Relaxed structures: CaHf2Ir2

In CaHf2Ir2, a fraction x of the Hf atoms was replaced by Zr. Every composition used one cell of 10 atoms with 4 of these sites, and the atoms and the lattice relaxed.

CaHf2Ir2 (Fmmm), relaxed in r2SCAN (VASP):
{"group": "Fmmm", "cell": {"a": 6.271, "b": 6.274, "c": 11.123}, "sites": [["Ca", "4a", 0, 0, 0], ["Hf", "8f", 0.25, 0.25, 0.25], ["Ir", "8i", 0, 0, 0.3832]]}

CaHf2Ir2 (Fmmm), relaxed in PBEsol (VASP):
{"group": "Fmmm", "cell": {"a": 6.232, "b": 6.234, "c": 11.05}, "sites": [["Ca", "4a", 0, 0, 0], ["Hf", "8f", 0.25, 0.25, 0.25], ["Ir", "8i", 0, 0, 0.3833]]}

CaHf2Ir2 (Fmmm), relaxed in BEEF-vdW (VASP):
{"group": "Fmmm", "cell": {"a": 6.295, "b": 6.3, "c": 11.314}, "sites": [["Ca", "4a", 0, 0, 0], ["Hf", "8f", 0.25, 0.25, 0.25], ["Ir", "8i", 0, 0, 0.3829]]}

CaHf2Ir2 (Fmmm), relaxed in LDA (SIESTA):
{"group": "Fmmm", "cell": {"a": 6.163, "b": 6.164, "c": 10.966}, "sites": [["Ca", "4a", 0, 0, 0], ["Hf", "8f", 0.25, 0.25, 0.25], ["Ir", "8i", 0, 0, 0.3832]]}

Ca2Hf3ZrIr4 (C222), relaxed in PBEsol (VASP):
{"group": "C222", "cell": {"a": 6.256, "b": 11.026, "c": 6.257}, "sites": [["Ca", "4k", 0.25, 0.25, 0.7517], ["Hf", "2a", 0, 0, 0], ["Hf", "2b", 0, 0.5, 0], ["Hf", "2c", 0, 0.5, 0.5], ["Ir", "8l", 0.249, 0.3666, 0.2487], ["Zr", "2d", 0, 0, 0.5]]}

Ca2Hf3ZrIr4 (C222), relaxed in BEEF-vdW (VASP):
{"group": "C222", "cell": {"a": 6.319, "b": 11.286, "c": 6.323}, "sites": [["Ca", "4k", 0.25, 0.25, 0.7517], ["Hf", "2a", 0, 0, 0], ["Hf", "2b", 0, 0.5, 0], ["Hf", "2c", 0, 0.5, 0.5], ["Ir", "8l", 0.249, 0.367, 0.2487], ["Zr", "2d", 0, 0, 0.5]]}

Ca2Hf3ZrIr4 (C222), relaxed in LDA (SIESTA):
{"group": "C222", "cell": {"a": 6.187, "b": 10.942, "c": 6.188}, "sites": [["Ca", "4k", 0.25, 0.25, 0.7514], ["Hf", "2a", 0, 0, 0], ["Hf", "2b", 0, 0.5, 0], ["Hf", "2c", 0, 0.5, 0.5], ["Ir", "8l", 0.2487, 0.3667, 0.2484], ["Zr", "2d", 0, 0, 0.5]]}

CaHfZrIr2 (I-4m2), relaxed in r2SCAN (VASP):
{"group": "I-4m2", "cell": {"a": 4.474, "c": 11.072}, "sites": [["Ca", "2a", 0, 0, 0], ["Hf", "2d", 0, 0.5, 0.75], ["Ir", "4e", 0, 0, 0.3834], ["Zr", "2c", 0, 0.5, 0.25]]}

CaHfZrIr2 (I-4m2), relaxed in PBEsol (VASP):
{"group": "I-4m2", "cell": {"a": 4.44, "c": 11.005}, "sites": [["Ca", "2a", 0, 0, 0], ["Hf", "2d", 0, 0.5, 0.75], ["Ir", "4e", 0, 0, 0.3834], ["Zr", "2c", 0, 0.5, 0.25]]}

CaHfZrIr2 (started in I-4m2), relaxed in BEEF-vdW (VASP):
{"group": "F222", "cell": {"a": 6.344, "b": 6.345, "c": 11.26}, "sites": [["Ca", "4a", 0, 0, 0], ["Hf", "4d", 0.25, 0.25, 0.75], ["Ir", "8g", 0, 0, 0.3831], ["Zr", "4c", 0.25, 0.25, 0.25]]}

CaHfZrIr2 (I-4m2), relaxed in LDA (SIESTA):
{"group": "I-4m2", "cell": {"a": 4.392, "c": 10.919}, "sites": [["Ca", "2a", 0, 0, 0], ["Hf", "2d", 0, 0.5, 0.75], ["Ir", "4e", 0, 0, 0.3834], ["Zr", "2c", 0, 0.5, 0.25]]}

Ca2HfZr3Ir4 (C222), relaxed in PBEsol (VASP):
{"group": "C222", "cell": {"a": 6.303, "b": 10.983, "c": 6.304}, "sites": [["Ca", "4k", 0.25, 0.25, 0.748], ["Hf", "2c", 0, 0.5, 0.5], ["Ir", "8l", 0.249, 0.3666, 0.2512], ["Zr", "2a", 0, 0, 0], ["Zr", "2b", 0, 0.5, 0], ["Zr", "2d", 0, 0, 0.5]]}

Ca2HfZr3Ir4 (C222), relaxed in BEEF-vdW (VASP):
{"group": "C222", "cell": {"a": 6.369, "b": 11.234, "c": 6.369}, "sites": [["Ca", "4k", 0.25, 0.25, 0.748], ["Hf", "2c", 0, 0.5, 0.5], ["Ir", "8l", 0.249, 0.3669, 0.2513], ["Zr", "2a", 0, 0, 0], ["Zr", "2b", 0, 0.5, 0], ["Zr", "2d", 0, 0, 0.5]]}

Ca2HfZr3Ir4 (C222), relaxed in LDA (SIESTA):
{"group": "C222", "cell": {"a": 6.238, "b": 10.889, "c": 6.239}, "sites": [["Ca", "4k", 0.25, 0.25, 0.7484], ["Hf", "2c", 0, 0.5, 0.5], ["Ir", "8l", 0.2487, 0.3666, 0.2516], ["Zr", "2a", 0, 0, 0], ["Zr", "2b", 0, 0.5, 0], ["Zr", "2d", 0, 0, 0.5]]}

CaZr2Ir2 (started in Fmmm), relaxed in PBEsol (VASP):
{"group": "I4/mmm", "cell": {"a": 4.473, "c": 10.963}, "sites": [["Ca", "2a", 0, 0, 0], ["Ir", "4e", 0, 0, 0.3834], ["Zr", "4d", 0, 0.5, 0.25]]}

CaZr2Ir2 (Fmmm), relaxed in BEEF-vdW (VASP):
{"group": "Fmmm", "cell": {"a": 6.392, "b": 6.394, "c": 11.209}, "sites": [["Ca", "4a", 0, 0, 0], ["Ir", "8i", 0, 0, 0.3832], ["Zr", "8f", 0.25, 0.25, 0.25]]}

CaZr2Ir2 (Fmmm), relaxed in LDA (SIESTA):
{"group": "Fmmm", "cell": {"a": 6.264, "b": 6.265, "c": 10.862}, "sites": [["Ca", "4a", 0, 0, 0], ["Ir", "8i", 0, 0, 0.3835], ["Zr", "8f", 0.25, 0.25, 0.25]]}
